Relaxed structures: VO2

In VO2, every V atom was replaced by Ti or Hf. Each began in the structure of VO2, and the atoms and the lattice relaxed within its symmetry.

TiO2 (P42/mnm), relaxed in LDA (VASP):
{"group": "P4_2/mnm", "cell": {"a": 4.555, "c": 2.923}, "sites": [["O", "4f", 0.1961, 0.8039, 0.5], ["Ti", "2a", 0, 0, 0]]}

TiO2 (P42/mnm), held on the lattice of VO2, relaxed in LDA (VASP):
{"group": "P4_2/mnm", "cell": {"a": 4.534, "c": 2.723}, "sites": [["O", "4f", 0.2007, 0.7993, 0.5], ["Ti", "2a", 0, 0, 0]]}
